Relaxed structures: Y2ZrP3

Biaxial strain was applied to Y2ZrP3 in the (001) plane. Positive strain is tensile. The atoms and the rest of the lattice relaxed, so that the only stress is the imposed one.

Y2ZrP3 (I4/mmm), relaxed in rev-vdW-DF2 (VASP):
{"group": "I4/mmm", "cell": {"a": 3.896, "c": 16.469}, "sites": [["P", "2b", 0, 0, 0.5], ["P", "4e", 0, 0, 0.1619], ["Y", "4e", 0, 0, 0.3334], ["Zr", "2a", 0, 0, 0]]}

Y2ZrP3 (I4/mmm), relaxed in r2SCAN+SOC (our DFT code):
{"group": "I4/mmm", "cell": {"a": 3.92, "c": 16.569}, "sites": [["P", "2b", 0, 0, 0.5], ["P", "4e", 0, 0, 0.1616], ["Y", "4e", 0, 0, 0.3335], ["Zr", "2a", 0, 0, 0]]}

Y2ZrP3 (I4/mmm), -1% biaxial strain in the (001) plane, relaxed in r2SCAN (our DFT code):
{"group": "I4/mmm", "cell": {"a": 3.881, "c": 16.61}, "sites": [["P", "2b", 0, 0, 0.5], ["P", "4e", 0, 0, 0.1616], ["Y", "4e", 0, 0, 0.3336], ["Zr", "2a", 0, 0, 0]]}

Y2ZrP3 (I4/mmm), -1% biaxial strain in the (001) plane, relaxed in PBEsol (our DFT code):
{"group": "I4/mmm", "cell": {"a": 3.831, "c": 16.391}, "sites": [["P", "2b", 0, 0, 0.5], ["P", "4e", 0, 0, 0.1618], ["Y", "4e", 0, 0, 0.3334], ["Zr", "2a", 0, 0, 0]]}

Y2ZrP3 (I4/mmm), -1% biaxial strain in the (001) plane, relaxed in N12 (VASP):
{"group": "I4/mmm", "cell": {"a": 3.789, "c": 16.22}, "sites": [["P", "2b", 0, 0, 0.5], ["P", "4e", 0, 0, 0.1619], ["Y", "4e", 0, 0, 0.3337], ["Zr", "2a", 0, 0, 0]]}

Y2ZrP3 (I4/mmm), -1% biaxial strain in the (001) plane, relaxed in rev-vdW-DF2 (VASP):
{"group": "I4/mmm", "cell": {"a": 3.857, "c": 16.503}, "sites": [["P", "2b", 0, 0, 0.5], ["P", "4e", 0, 0, 0.1619], ["Y", "4e", 0, 0, 0.3334], ["Zr", "2a", 0, 0, 0]]}

Y2ZrP3 (I4/mmm), -1% biaxial strain in the (001) plane, relaxed in r2SCAN+SOC (our DFT code):
{"group": "I4/mmm", "cell": {"a": 3.88, "c": 16.611}, "sites": [["P", "2b", 0, 0, 0.5], ["P", "4e", 0, 0, 0.1616], ["Y", "4e", 0, 0, 0.3336], ["Zr", "2a", 0, 0, 0]]}

Y2ZrP3 (I4/mmm), -1% biaxial strain in the (001) plane, relaxed in HSE06 (our DFT code):
{"group": "I4/mmm", "cell": {"a": 3.863, "c": 16.538}, "sites": [["P", "2b", 0, 0, 0.5], ["P", "4e", 0, 0, 0.1615], ["Y", "4e", 0, 0, 0.3335], ["Zr", "2a", 0, 0, 0]]}

Y2ZrP3 (I4/mmm), -0.5% biaxial strain in the (001) plane, relaxed in r2SCAN (our DFT code):
{"group": "I4/mmm", "cell": {"a": 3.9, "c": 16.588}, "sites": [["P", "2b", 0, 0, 0.5], ["P", "4e", 0, 0, 0.1616], ["Y", "4e", 0, 0, 0.3335], ["Zr", "2a", 0, 0, 0]]}

Y2ZrP3 (I4/mmm), -0.5% biaxial strain in the (001) plane, relaxed in PBEsol (our DFT code):
{"group": "I4/mmm", "cell": {"a": 3.851, "c": 16.374}, "sites": [["P", "2b", 0, 0, 0.5], ["P", "4e", 0, 0, 0.1618], ["Y", "4e", 0, 0, 0.3334], ["Zr", "2a", 0, 0, 0]]}

Y2ZrP3 (I4/mmm), -0.5% biaxial strain in the (001) plane, relaxed in N12 (VASP):
{"group": "I4/mmm", "cell": {"a": 3.808, "c": 16.206}, "sites": [["P", "2b", 0, 0, 0.5], ["P", "4e", 0, 0, 0.1619], ["Y", "4e", 0, 0, 0.3337], ["Zr", "2a", 0, 0, 0]]}

Y2ZrP3 (I4/mmm), -0.5% biaxial strain in the (001) plane, relaxed in rev-vdW-DF2 (VASP):
{"group": "I4/mmm", "cell": {"a": 3.877, "c": 16.486}, "sites": [["P", "2b", 0, 0, 0.5], ["P", "4e", 0, 0, 0.1619], ["Y", "4e", 0, 0, 0.3334], ["Zr", "2a", 0, 0, 0]]}

Y2ZrP3 (I4/mmm), -0.5% biaxial strain in the (001) plane, relaxed in r2SCAN+SOC (our DFT code):
{"group": "I4/mmm", "cell": {"a": 3.9, "c": 16.59}, "sites": [["P", "2b", 0, 0, 0.5], ["P", "4e", 0, 0, 0.1616], ["Y", "4e", 0, 0, 0.3336], ["Zr", "2a", 0, 0, 0]]}

Y2ZrP3 (I4/mmm), -0.5% biaxial strain in the (001) plane, relaxed in HSE06 (our DFT code):
{"group": "I4/mmm", "cell": {"a": 3.883, "c": 16.517}, "sites": [["P", "2b", 0, 0, 0.5], ["P", "4e", 0, 0, 0.1615], ["Y", "4e", 0, 0, 0.3335], ["Zr", "2a", 0, 0, 0]]}

Y2ZrP3 (I4/mmm), +0.5% biaxial strain in the (001) plane, relaxed in r2SCAN (our DFT code):
{"group": "I4/mmm", "cell": {"a": 3.94, "c": 16.547}, "sites": [["P", "2b", 0, 0, 0.5], ["P", "4e", 0, 0, 0.1616], ["Y", "4e", 0, 0, 0.3335], ["Zr", "2a", 0, 0, 0]]}

Y2ZrP3 (I4/mmm), +0.5% biaxial strain in the (001) plane, relaxed in PBEsol (our DFT code):
{"group": "I4/mmm", "cell": {"a": 3.889, "c": 16.34}, "sites": [["P", "2b", 0, 0, 0.5], ["P", "4e", 0, 0, 0.1618], ["Y", "4e", 0, 0, 0.3334], ["Zr", "2a", 0, 0, 0]]}

Y2ZrP3 (I4/mmm), +0.5% biaxial strain in the (001) plane, relaxed in N12 (VASP):
{"group": "I4/mmm", "cell": {"a": 3.846, "c": 16.177}, "sites": [["P", "2b", 0, 0, 0.5], ["P", "4e", 0, 0, 0.1619], ["Y", "4e", 0, 0, 0.3336], ["Zr", "2a", 0, 0, 0]]}

Y2ZrP3 (I4/mmm), +0.5% biaxial strain in the (001) plane, relaxed in rev-vdW-DF2 (VASP):
{"group": "I4/mmm", "cell": {"a": 3.916, "c": 16.452}, "sites": [["P", "2b", 0, 0, 0.5], ["P", "4e", 0, 0, 0.1619], ["Y", "4e", 0, 0, 0.3334], ["Zr", "2a", 0, 0, 0]]}

Y2ZrP3 (I4/mmm), +0.5% biaxial strain in the (001) plane, relaxed in r2SCAN+SOC (our DFT code):
{"group": "I4/mmm", "cell": {"a": 3.939, "c": 16.548}, "sites": [["P", "2b", 0, 0, 0.5], ["P", "4e", 0, 0, 0.1616], ["Y", "4e", 0, 0, 0.3335], ["Zr", "2a", 0, 0, 0]]}

Y2ZrP3 (I4/mmm), +0.5% biaxial strain in the (001) plane, relaxed in HSE06 (our DFT code):
{"group": "I4/mmm", "cell": {"a": 3.922, "c": 16.476}, "sites": [["P", "2b", 0, 0, 0.5], ["P", "4e", 0, 0, 0.1615], ["Y", "4e", 0, 0, 0.3335], ["Zr", "2a", 0, 0, 0]]}

Y2ZrP3 (I4/mmm), +1% biaxial strain in the (001) plane, relaxed in r2SCAN (our DFT code):
{"group": "I4/mmm", "cell": {"a": 3.959, "c": 16.526}, "sites": [["P", "2b", 0, 0, 0.5], ["P", "4e", 0, 0, 0.1616], ["Y", "4e", 0, 0, 0.3335], ["Zr", "2a", 0, 0, 0]]}

Y2ZrP3 (I4/mmm), +1% biaxial strain in the (001) plane, relaxed in PBEsol (our DFT code):
{"group": "I4/mmm", "cell": {"a": 3.909, "c": 16.323}, "sites": [["P", "2b", 0, 0, 0.5], ["P", "4e", 0, 0, 0.1618], ["Y", "4e", 0, 0, 0.3333], ["Zr", "2a", 0, 0, 0]]}

Y2ZrP3 (I4/mmm), +1% biaxial strain in the (001) plane, relaxed in N12 (VASP):
{"group": "I4/mmm", "cell": {"a": 3.865, "c": 16.162}, "sites": [["P", "2b", 0, 0, 0.5], ["P", "4e", 0, 0, 0.1619], ["Y", "4e", 0, 0, 0.3336], ["Zr", "2a", 0, 0, 0]]}

Y2ZrP3 (I4/mmm), +1% biaxial strain in the (001) plane, relaxed in rev-vdW-DF2 (VASP):
{"group": "I4/mmm", "cell": {"a": 3.935, "c": 16.436}, "sites": [["P", "2b", 0, 0, 0.5], ["P", "4e", 0, 0, 0.1619], ["Y", "4e", 0, 0, 0.3333], ["Zr", "2a", 0, 0, 0]]}

Y2ZrP3 (I4/mmm), +1% biaxial strain in the (001) plane, relaxed in r2SCAN+SOC (our DFT code):
{"group": "I4/mmm", "cell": {"a": 3.959, "c": 16.528}, "sites": [["P", "2b", 0, 0, 0.5], ["P", "4e", 0, 0, 0.1616], ["Y", "4e", 0, 0, 0.3335], ["Zr", "2a", 0, 0, 0]]}

Y2ZrP3 (I4/mmm), +1% biaxial strain in the (001) plane, relaxed in HSE06 (our DFT code):
{"group": "I4/mmm", "cell": {"a": 3.941, "c": 16.456}, "sites": [["P", "2b", 0, 0, 0.5], ["P", "4e", 0, 0, 0.1615], ["Y", "4e", 0, 0, 0.3335], ["Zr", "2a", 0, 0, 0]]}

Y2ZrP3 (I4/mmm), +1% biaxial strain in the (001) plane, other dimensions held, relaxed in r2SCAN (our DFT code):
{"group": "I4/mmm", "cell": {"a": 3.959, "c": 16.568}, "sites": [["P", "2b", 0, 0, 0.5], ["P", "4e", 0, 0, 0.1615], ["Y", "4e", 0, 0, 0.3336], ["Zr", "2a", 0, 0, 0]]}

Y2ZrP3 (I4/mmm), +1% biaxial strain in the (001) plane, other dimensions held, relaxed in PBEsol (our DFT code):
{"group": "I4/mmm", "cell": {"a": 3.909, "c": 16.357}, "sites": [["P", "2b", 0, 0, 0.5], ["P", "4e", 0, 0, 0.1618], ["Y", "4e", 0, 0, 0.3334], ["Zr", "2a", 0, 0, 0]]}

Y2ZrP3 (I4/mmm), +1% biaxial strain in the (001) plane, other dimensions held, relaxed in N12 (VASP):
{"group": "I4/mmm", "cell": {"a": 3.865, "c": 16.191}, "sites": [["P", "2b", 0, 0, 0.5], ["P", "4e", 0, 0, 0.1619], ["Y", "4e", 0, 0, 0.3336], ["Zr", "2a", 0, 0, 0]]}

Y2ZrP3 (I4/mmm), +1% biaxial strain in the (001) plane, other dimensions held, relaxed in rev-vdW-DF2 (VASP):
{"group": "I4/mmm", "cell": {"a": 3.935, "c": 16.469}, "sites": [["P", "2b", 0, 0, 0.5], ["P", "4e", 0, 0, 0.1619], ["Y", "4e", 0, 0, 0.3334], ["Zr", "2a", 0, 0, 0]]}

Y2ZrP3 (I4/mmm), +1% biaxial strain in the (001) plane, other dimensions held, relaxed in r2SCAN+SOC (our DFT code):
{"group": "I4/mmm", "cell": {"a": 3.959, "c": 16.569}, "sites": [["P", "2b", 0, 0, 0.5], ["P", "4e", 0, 0, 0.1616], ["Y", "4e", 0, 0, 0.3336], ["Zr", "2a", 0, 0, 0]]}

Y2ZrP3 (I4/mmm), +1% biaxial strain in the (001) plane, other dimensions held, relaxed in HSE06 (our DFT code):
{"group": "I4/mmm", "cell": {"a": 3.941, "c": 16.497}, "sites": [["P", "2b", 0, 0, 0.5], ["P", "4e", 0, 0, 0.1614], ["Y", "4e", 0, 0, 0.3336], ["Zr", "2a", 0, 0, 0]]}
